Monoclinic In3Ga2AlAs6 from first principles

The starting structure is that of InGaAs2 (P-4m2), with 1/3 of the Ga replaced by Al in one ordered arrangement.

How was it computed?
We optimised the atoms and lattice with plane-wave PBEsol, keeping the symmetry. We then ran the hybrid HSEsol on the result. For comparison we relaxed it with the machine-learned potential PET-OMat-S.

Computing times, on virtual CPUs of a shared Intel Xeon (Granite Rapids) server
Method | k-points | One run
PBEsol | 5×5×4 | 5.5 min on 1 CPU
r2SCAN+D3(BJ) | 5×5×4 | 3.1 min on 2 CPUs
HSEsol | 3×3×2 | 10 min on 1 CPU
PET-OMat-S | n/a | under 1 s on 1 CPU
One run is the wall time to compute the 12-atom cell from scratch, at fixed geometry with those k-points, plus any analysis of its bands, orbitals and charges, which differs between methods.

Where are the atoms?
{"space_group": "C2 (No. 5)", "abc_angstrom": [13.169, 5.86, 8.315], "angles": [90, 108.74, 90], "sites": [["Al", "2a", 0, 0.5001, 0], ["Ga", "4c", 0.3331, 0.4999, 0.666], ["As", "4c", 0.3268, 0.2499, 0.423], ["As", "4c", 0.0069, 0.2498, 0.2433], ["As", "4c", 0.16, 0.7504, 0.0903], ["In", "4c", 0.3333, 0.5004, 0.1665], ["In", "2b", 0, 0.4993, 0.5]]}

What is known of its stability?
At 0 K, PBEsol finds no imaginary vibration at the zone centre.

What does the calculation predict?
Method | Band gap (eV) | Formation energy (eV/atom) | Volume per atom (Å³) | Bulk modulus (GPa)
PBEsol | 0.11 | −0.259 | 25.32 | n/a
HSEsol | 0.87 | n/a | n/a | n/a
PET-OMat-S | n/a | −0.290 | 26.58 | 53

The PBEsol gap is so narrow that the bands may be crossed or inverted. r2SCAN+D3(BJ) in a DFT program disagrees on the formation energy, giving −0.415 eV/atom. The tight-binding model GFN1-xTB has no result, as it failed a test of convergence.